Relaxed structures: InAlO3

In InAlO3, every In atom was replaced by Sc or Ga. Each began in the structure of InAlO3, and the atoms and the lattice relaxed within its symmetry.

GaAlO3 (C2/m), held on the lattice of InAlO3, relaxed in PBEsol (VASP):
{"group": "C2/m", "cell": {"a": 12.844, "b": 3.173, "c": 5.924, "beta": 101.21}, "sites": [["Al", "4i", 0.086, 0, 0.7977], ["Ga", "4i", 0.1533, 0.5, 0.3179], ["O", "4i", 0.0145, 0.5, 0.7467], ["O", "4i", 0.1471, 0, 0.106], ["O", "4i", 0.1728, 0, 0.5753]]}
